Relaxed structures: Yb2CdS4

In Yb2CdS4, one Cd atom in 4 was replaced by Ag, In or Bi. All runs used one cell of 28 atoms, in which the atoms and the lattice relaxed.

Yb2CdS4 (I41/amd), relaxed in r2SCAN (our DFT code):
{"group": "I4_1/amd", "origin": 2, "cell": {"a": 7.866, "c": 11.112}, "sites": [["Cd", "4b", 0, 0.25, 0.375], ["S", "16h", 0, 0.0144, 0.757], ["Yb", "8c", 0, 0, 0]]}

Yb2CdS4 (I41/amd), relaxed in PBEsol (our DFT code):
{"group": "I4_1/amd", "origin": 2, "cell": {"a": 7.786, "c": 10.997}, "sites": [["Cd", "4b", 0, 0.25, 0.375], ["S", "16h", 0, 0.0142, 0.7569], ["Yb", "8c", 0, 0, 0]]}

Yb2CdS4 (I41/amd), relaxed in vdW-DF2 (VASP):
{"group": "I4_1/amd", "origin": 2, "cell": {"a": 8.035, "c": 11.365}, "sites": [["Cd", "4b", 0, 0.25, 0.375], ["S", "16h", 0, 0.0182, 0.7591], ["Yb", "8c", 0, 0, 0]]}

Yb2CdS4 (I41/amd), relaxed in HSE06 (our DFT code):
{"group": "I4_1/amd", "origin": 2, "cell": {"a": 7.924, "c": 11.193}, "sites": [["Cd", "4b", 0, 0.25, 0.375], ["S", "16h", 0, 0.0123, 0.756], ["Yb", "8c", 0, 0, 0]]}

Ag substituting for Cd in Yb2CdS4 (I41/amd), 1 in 4, relaxed in r2SCAN (our DFT code):
{"group": "P-4m2", "cell": {"a": 7.852, "c": 11.081}, "sites": [["Ag", "1a", 0, 0, 0], ["Cd", "1c", 0.5, 0.5, 0.5], ["Cd", "2g", 0, 0.5, 0.2492], ["S", "4j", 0, 0.236, 0.3824], ["S", "4j", 0, 0.2642, 0.8694], ["S", "4k", 0.2354, 0.5, 0.6324], ["S", "4k", 0.2655, 0.5, 0.1183], ["Yb", "4j", 0, 0.2497, 0.6259], ["Yb", "4k", 0.2487, 0.5, 0.8751]]}

Ag substituting for Cd in Yb2CdS4 (I41/amd), 1 in 4, relaxed in PBEsol (our DFT code):
{"group": "P-4m2", "cell": {"a": 7.767, "c": 10.956}, "sites": [["Ag", "1a", 0, 0, 0], ["Cd", "1c", 0.5, 0.5, 0.5], ["Cd", "2g", 0, 0.5, 0.2493], ["S", "4j", 0, 0.2364, 0.3826], ["S", "4j", 0, 0.2623, 0.8705], ["S", "4k", 0.2355, 0.5, 0.6324], ["S", "4k", 0.2656, 0.5, 0.1188], ["Yb", "4j", 0, 0.2496, 0.6264], ["Yb", "4k", 0.2482, 0.5, 0.8754]]}

Ag substituting for Cd in Yb2CdS4 (I41/amd), 1 in 4, relaxed in vdW-DF2 (VASP):
{"group": "P-4m2", "cell": {"a": 8.02, "c": 11.386}, "sites": [["Ag", "1a", 0, 0, 0], ["Cd", "1c", 0.5, 0.5, 0.5], ["Cd", "2g", 0, 0.5, 0.2485], ["S", "4j", 0, 0.233, 0.3848], ["S", "4j", 0, 0.2686, 0.8646], ["S", "4k", 0.2329, 0.5, 0.6339], ["S", "4k", 0.2685, 0.5, 0.1158], ["Yb", "4j", 0, 0.2499, 0.6263], ["Yb", "4k", 0.2475, 0.5, 0.875]]}

Ag substituting for Cd in Yb2CdS4 (I41/amd), 1 in 4, relaxed in HSE06 (our DFT code):
{"group": "P-4m2", "cell": {"a": 7.903, "c": 11.184}, "sites": [["Ag", "1a", 0, 0, 0], ["Cd", "1c", 0.5, 0.5, 0.5], ["Cd", "2g", 0, 0.5, 0.2526], ["S", "4j", 0, 0.2371, 0.3849], ["S", "4j", 0, 0.2641, 0.8716], ["S", "4k", 0.239, 0.5, 0.6359], ["S", "4k", 0.2613, 0.5, 0.12], ["Yb", "4j", 0, 0.2496, 0.6271], ["Yb", "4k", 0.2491, 0.5, 0.8773]]}

In substituting for Cd in Yb2CdS4 (I41/amd), 1 in 4, relaxed in r2SCAN (our DFT code):
{"group": "P-4m2", "cell": {"a": 7.864, "c": 11.126}, "sites": [["Cd", "1c", 0.5, 0.5, 0.5], ["Cd", "2g", 0, 0.5, 0.2511], ["In", "1a", 0, 0, 0], ["S", "4j", 0, 0.2356, 0.3819], ["S", "4j", 0, 0.259, 0.8715], ["S", "4k", 0.2354, 0.5, 0.6337], ["S", "4k", 0.2633, 0.5, 0.1181], ["Yb", "4j", 0, 0.2496, 0.6241], ["Yb", "4k", 0.253, 0.5, 0.8759]]}

In substituting for Cd in Yb2CdS4 (I41/amd), 1 in 4, relaxed in PBEsol (our DFT code):
{"group": "P-4m2", "cell": {"a": 7.787, "c": 11.015}, "sites": [["Cd", "1c", 0.5, 0.5, 0.5], ["Cd", "2g", 0, 0.5, 0.2511], ["In", "1a", 0, 0, 0], ["S", "4j", 0, 0.2355, 0.3816], ["S", "4j", 0, 0.2603, 0.8706], ["S", "4k", 0.2357, 0.5, 0.6333], ["S", "4k", 0.2629, 0.5, 0.1179], ["Yb", "4j", 0, 0.2498, 0.6239], ["Yb", "4k", 0.253, 0.5, 0.8756]]}

In substituting for Cd in Yb2CdS4 (I41/amd), 1 in 4, relaxed in vdW-DF2 (VASP):
{"group": "P-4m2", "cell": {"a": 8.065, "c": 11.388}, "sites": [["Cd", "1c", 0.5, 0.5, 0.5], ["Cd", "2g", 0, 0.5, 0.2504], ["In", "1a", 0, 0, 0], ["S", "4j", 0, 0.2304, 0.383], ["S", "4j", 0, 0.2745, 0.8631], ["S", "4k", 0.2322, 0.5, 0.633], ["S", "4k", 0.2674, 0.5, 0.1152], ["Yb", "4j", 0, 0.2516, 0.623], ["Yb", "4k", 0.2525, 0.5, 0.8734]]}

In substituting for Cd in Yb2CdS4 (I41/amd), 1 in 4, relaxed in HSE06 (our DFT code):
{"group": "P-4m2", "cell": {"a": 7.918, "c": 11.209}, "sites": [["Cd", "1c", 0.5, 0.5, 0.5], ["Cd", "2g", 0, 0.5, 0.2509], ["In", "1a", 0, 0, 0], ["S", "4j", 0, 0.2378, 0.3812], ["S", "4j", 0, 0.2569, 0.8733], ["S", "4k", 0.2381, 0.5, 0.6336], ["S", "4k", 0.2617, 0.5, 0.1191], ["Yb", "4j", 0, 0.2492, 0.6247], ["Yb", "4k", 0.2523, 0.5, 0.8764]]}

Bi substituting for Cd in Yb2CdS4 (I41/amd), 1 in 4, relaxed in r2SCAN (our DFT code) (doubtful):
{"group": "P-4m2", "cell": {"a": 7.92, "c": 11.187}, "sites": [["Bi", "1a", 0, 0, 0], ["Cd", "1c", 0.5, 0.5, 0.5], ["Cd", "2g", 0, 0.5, 0.2518], ["S", "4j", 0, 0.2334, 0.3795], ["S", "4j", 0, 0.2718, 0.864], ["S", "4k", 0.2353, 0.5, 0.6315], ["S", "4k", 0.261, 0.5, 0.1163], ["Yb", "4j", 0, 0.2516, 0.6199], ["Yb", "4k", 0.2578, 0.5, 0.8729]]}

Bi substituting for Cd in Yb2CdS4 (I41/amd), 1 in 4, relaxed in PBEsol (our DFT code):
{"group": "P-4m2", "cell": {"a": 7.84, "c": 11.071}, "sites": [["Bi", "1a", 0, 0, 0], ["Cd", "1c", 0.5, 0.5, 0.5], ["Cd", "2g", 0, 0.5, 0.2517], ["S", "4j", 0, 0.2333, 0.3789], ["S", "4j", 0, 0.273, 0.8633], ["S", "4k", 0.2354, 0.5, 0.6311], ["S", "4k", 0.2603, 0.5, 0.1161], ["Yb", "4j", 0, 0.2518, 0.6197], ["Yb", "4k", 0.258, 0.5, 0.8727]]}

Bi substituting for Cd in Yb2CdS4 (I41/amd), 1 in 4, relaxed in vdW-DF2 (VASP):
{"group": "P-4m2", "cell": {"a": 8.108, "c": 11.427}, "sites": [["Bi", "1a", 0, 0, 0], ["Cd", "1c", 0.5, 0.5, 0.5], ["Cd", "2g", 0, 0.5, 0.252], ["S", "4j", 0, 0.228, 0.3822], ["S", "4j", 0, 0.2792, 0.8603], ["S", "4k", 0.2309, 0.5, 0.6326], ["S", "4k", 0.2674, 0.5, 0.1138], ["Yb", "4j", 0, 0.2528, 0.6197], ["Yb", "4k", 0.257, 0.5, 0.871]]}

Bi substituting for Cd in Yb2CdS4 (I41/amd), 1 in 4, relaxed in HSE06 (our DFT code):
{"group": "P-4m2", "cell": {"a": 7.942, "c": 11.333}, "sites": [["Bi", "1a", 0, 0, 0], ["Cd", "1c", 0.5, 0.5, 0.5], ["Cd", "2g", 0, 0.5, 0.2516], ["S", "4j", 0, 0.2366, 0.3811], ["S", "4j", 0, 0.2594, 0.8696], ["S", "4k", 0.2381, 0.5, 0.6365], ["S", "4k", 0.2582, 0.5, 0.1162], ["Yb", "4j", 0, 0.2499, 0.6205], ["Yb", "4k", 0.2602, 0.5, 0.8763]]}
